Relaxed structures: YPdAuAg

One point defect at a time was put into YPdAuAg: Y vacancy; Y-on-Ag antisite. The perfect cell has 32 atoms. Its lattice was held, and the atoms relaxed.

YPdAuAg (I-4m2), relaxed in PBEsol:
{"group": "I-4m2", "cell": {"a": 4.155, "c": 8.424}, "sites": [["Ag", "2b", 0, 0, 0.5], ["Au", "2c", 0, 0.5, 0.25], ["Pd", "2d", 0, 0.5, 0.75], ["Y", "2a", 0, 0, 0]]}

A neutral Y vacancy in YPdAuAg (I-4m2), 32-atom cell, relaxed in r2SCAN:
{"group": "P-4m2", "cell": {"a": 8.468, "c": 8.397}, "sites": [["Ag", "1c", 0.5, 0.5, 0.5], ["Ag", "1d", 0, 0, 0.5], ["Ag", "2g", 0, 0.5, 0.5059], ["Ag", "4h", 0.2376, 0.2376, 0], ["Au", "4j", 0, 0.2359, 0.7545], ["Au", "4k", 0.2481, 0.5, 0.2482], ["Pd", "4j", 0, 0.2485, 0.2538], ["Pd", "4k", 0.2515, 0.5, 0.7508], ["Y", "1b", 0.5, 0.5, 0], ["Y", "2g", 0, 0.5, 0.9947], ["Y", "4i", 0.2489, 0.2489, 0.5]]}

A neutral Y vacancy in YPdAuAg (I-4m2), 32-atom cell, relaxed in PBEsol:
{"group": "P-4m2", "cell": {"a": 8.309, "c": 8.424}, "sites": [["Ag", "1c", 0.5, 0.5, 0.5], ["Ag", "1d", 0, 0, 0.5], ["Ag", "2g", 0, 0.5, 0.5048], ["Ag", "4h", 0.2365, 0.2365, 0], ["Au", "4j", 0, 0.2378, 0.7539], ["Au", "4k", 0.2489, 0.5, 0.2483], ["Pd", "4j", 0, 0.2493, 0.2539], ["Pd", "4k", 0.2506, 0.5, 0.7508], ["Y", "1b", 0.5, 0.5, 0], ["Y", "2g", 0, 0.5, 0.9962], ["Y", "4i", 0.249, 0.249, 0.5]]}

A neutral Y-on-Ag antisite in YPdAuAg (I-4m2), 32-atom cell, relaxed in r2SCAN:
{"group": "P-4m2", "cell": {"a": 8.468, "c": 8.397}, "sites": [["Ag", "1c", 0.5, 0.5, 0.5], ["Ag", "2g", 0, 0.5, 0.4991], ["Ag", "4h", 0.2485, 0.2485, 0], ["Au", "4j", 0, 0.2523, 0.7438], ["Au", "4k", 0.2503, 0.5, 0.2451], ["Pd", "4j", 0, 0.2527, 0.2523], ["Pd", "4k", 0.2508, 0.5, 0.7556], ["Y", "1a", 0, 0, 0], ["Y", "1b", 0.5, 0.5, 0], ["Y", "1d", 0, 0, 0.5], ["Y", "2g", 0, 0.5, 0.9994], ["Y", "4i", 0.2613, 0.2613, 0.5]]}

A neutral Y-on-Ag antisite in YPdAuAg (I-4m2), 32-atom cell, relaxed in PBEsol:
{"group": "P-4m2", "cell": {"a": 8.309, "c": 8.424}, "sites": [["Ag", "1c", 0.5, 0.5, 0.5], ["Ag", "2g", 0, 0.5, 0.4994], ["Ag", "4h", 0.2489, 0.2489, 0], ["Au", "4j", 0, 0.2522, 0.7461], ["Au", "4k", 0.2501, 0.5, 0.2456], ["Pd", "4j", 0, 0.252, 0.251], ["Pd", "4k", 0.2509, 0.5, 0.7546], ["Y", "1a", 0, 0, 0], ["Y", "1b", 0.5, 0.5, 0], ["Y", "1d", 0, 0, 0.5], ["Y", "2g", 0, 0.5, 0.9996], ["Y", "4i", 0.2607, 0.2607, 0.5]]}
